Relaxed structures: La8Rh5Co

In La8Rh5Co, one Rh atom in 10 (site 1 of 2) was replaced by Pd or Ag. All runs used one cell of 28 atoms, in which the atoms and the lattice relaxed.

La8Rh5Co (I-4), relaxed in r2SCAN:
{"group": "I-4", "cell": {"a": 8.905, "c": 9.037}, "sites": [["Co", "2a", 0, 0, 0], ["La", "8g", 0.0521, 0.2971, 0.0692], ["La", "8g", 0.0544, 0.1957, 0.678], ["Rh", "2d", 0, 0.5, 0.75], ["Rh", "8g", 0.1249, 0.2499, 0.3766]]}

La8Rh5Co (I-4), relaxed in PBEsol:
{"group": "I-4", "cell": {"a": 8.765, "c": 8.861}, "sites": [["Co", "2a", 0, 0, 0], ["La", "8g", 0.056, 0.3017, 0.0655], ["La", "8g", 0.0585, 0.1919, 0.6823], ["Rh", "2d", 0, 0.5, 0.75], ["Rh", "8g", 0.124, 0.2498, 0.3759]]}

La8Rh5Co (I-4), relaxed in HSE06:
{"group": "I-4", "cell": {"a": 8.912, "c": 9.043}, "sites": [["Co", "2a", 0, 0, 0], ["La", "8g", 0.051, 0.2959, 0.0698], ["La", "8g", 0.0531, 0.1967, 0.6767], ["Rh", "2d", 0, 0.5, 0.75], ["Rh", "8g", 0.1239, 0.2496, 0.3759]]}

La8Rh5Co (I-4), relaxed in HSE12s:
{"group": "I-4", "cell": {"a": 8.924, "c": 9.047}, "sites": [["Co", "2a", 0, 0, 0], ["La", "8g", 0.0505, 0.2955, 0.0701], ["La", "8g", 0.0528, 0.1973, 0.6762], ["Rh", "2d", 0, 0.5, 0.75], ["Rh", "8g", 0.1235, 0.2493, 0.3753]]}

Pd substituting for Rh (site 1 of 2) in La8Rh5Co (I-4), 1 in 10, relaxed in r2SCAN:
{"group": "P-4", "cell": {"a": 8.946, "c": 9.01}, "sites": [["Co", "2g", 0, 0.5, 0.2572], ["La", "4h", 0.0512, 0.7971, 0.3194], ["La", "4h", 0.0546, 0.6972, 0.9274], ["La", "4h", 0.1882, 0.4413, 0.5748], ["La", "4h", 0.2953, 0.4486, 0.1796], ["Pd", "1d", 0.5, 0.5, 0.5], ["Rh", "1a", 0, 0, 0], ["Rh", "4h", 0.1327, 0.7463, 0.6254], ["Rh", "4h", 0.2504, 0.3765, 0.8713]]}

Pd substituting for Rh (site 1 of 2) in La8Rh5Co (I-4), 1 in 10, relaxed in PBEsol:
{"group": "P-4", "cell": {"a": 8.8, "c": 8.845}, "sites": [["Co", "2g", 0, 0.5, 0.2572], ["La", "4h", 0.0553, 0.802, 0.3156], ["La", "4h", 0.0581, 0.6931, 0.9316], ["La", "4h", 0.1852, 0.4379, 0.5699], ["La", "4h", 0.2994, 0.4444, 0.1829], ["Pd", "1d", 0.5, 0.5, 0.5], ["Rh", "1a", 0, 0, 0], ["Rh", "4h", 0.1301, 0.7471, 0.6248], ["Rh", "4h", 0.2505, 0.3771, 0.872]]}

Pd substituting for Rh (site 1 of 2) in La8Rh5Co (I-4), 1 in 10, relaxed in HSE06:
{"group": "P-4", "cell": {"a": 8.955, "c": 9.02}, "sites": [["Co", "2g", 0, 0.5, 0.2564], ["La", "4h", 0.05, 0.796, 0.32], ["La", "4h", 0.0534, 0.6981, 0.9263], ["La", "4h", 0.189, 0.4421, 0.5761], ["La", "4h", 0.2942, 0.4496, 0.1789], ["Pd", "1d", 0.5, 0.5, 0.5], ["Rh", "1a", 0, 0, 0], ["Rh", "4h", 0.1317, 0.7454, 0.6249], ["Rh", "4h", 0.2503, 0.3776, 0.8721]]}

Pd substituting for Rh (site 1 of 2) in La8Rh5Co (I-4), 1 in 10, relaxed in HSE12s:
{"group": "P-4", "cell": {"a": 8.969, "c": 9.024}, "sites": [["Co", "2g", 0, 0.5, 0.257], ["La", "4h", 0.0496, 0.7957, 0.3202], ["La", "4h", 0.053, 0.6987, 0.9258], ["La", "4h", 0.1894, 0.4425, 0.577], ["La", "4h", 0.2937, 0.4499, 0.1786], ["Pd", "1d", 0.5, 0.5, 0.5], ["Rh", "1a", 0, 0, 0], ["Rh", "4h", 0.1312, 0.7451, 0.6244], ["Rh", "4h", 0.2499, 0.3778, 0.8729]]}

Ag substituting for Rh (site 1 of 2) in La8Rh5Co (I-4), 1 in 10, relaxed in r2SCAN:
{"group": "P-4", "cell": {"a": 8.992, "c": 8.999}, "sites": [["Ag", "1d", 0.5, 0.5, 0.5], ["Co", "2g", 0, 0.5, 0.2619], ["La", "4h", 0.0496, 0.7968, 0.3197], ["La", "4h", 0.0551, 0.699, 0.9272], ["La", "4h", 0.1797, 0.4361, 0.578], ["La", "4h", 0.2926, 0.4489, 0.1776], ["Rh", "1a", 0, 0, 0], ["Rh", "4h", 0.1395, 0.7438, 0.6251], ["Rh", "4h", 0.2501, 0.3749, 0.8699]]}

Ag substituting for Rh (site 1 of 2) in La8Rh5Co (I-4), 1 in 10, relaxed in PBEsol:
{"group": "P-4", "cell": {"a": 8.843, "c": 8.837}, "sites": [["Ag", "1d", 0.5, 0.5, 0.5], ["Co", "2g", 0, 0.5, 0.2627], ["La", "4h", 0.0539, 0.8017, 0.3161], ["La", "4h", 0.0578, 0.6948, 0.9309], ["La", "4h", 0.177, 0.4333, 0.5725], ["La", "4h", 0.2966, 0.4447, 0.1803], ["Rh", "1a", 0, 0, 0], ["Rh", "4h", 0.1367, 0.7452, 0.6247], ["Rh", "4h", 0.2503, 0.3762, 0.8703]]}

Ag substituting for Rh (site 1 of 2) in La8Rh5Co (I-4), 1 in 10, relaxed in HSE06:
{"group": "P-4", "cell": {"a": 9.003, "c": 9.01}, "sites": [["Ag", "1d", 0.5, 0.5, 0.5], ["Co", "2g", 0, 0.5, 0.2609], ["La", "4h", 0.0483, 0.796, 0.3201], ["La", "4h", 0.054, 0.6999, 0.9264], ["La", "4h", 0.1807, 0.4368, 0.5795], ["La", "4h", 0.2916, 0.4494, 0.1769], ["Rh", "1a", 0, 0, 0], ["Rh", "4h", 0.1377, 0.7428, 0.6246], ["Rh", "4h", 0.25, 0.3748, 0.871]]}

Ag substituting for Rh (site 1 of 2) in La8Rh5Co (I-4), 1 in 10, relaxed in HSE12s:
{"group": "P-4", "cell": {"a": 9.018, "c": 9.014}, "sites": [["Ag", "1d", 0.5, 0.5, 0.5], ["Co", "2g", 0, 0.5, 0.2633], ["La", "4h", 0.0481, 0.7958, 0.3204], ["La", "4h", 0.0537, 0.7005, 0.926], ["La", "4h", 0.1808, 0.437, 0.5803], ["La", "4h", 0.2912, 0.4495, 0.1766], ["Rh", "1a", 0, 0, 0], ["Rh", "4h", 0.1374, 0.7424, 0.6243], ["Rh", "4h", 0.2495, 0.3748, 0.8722]]}
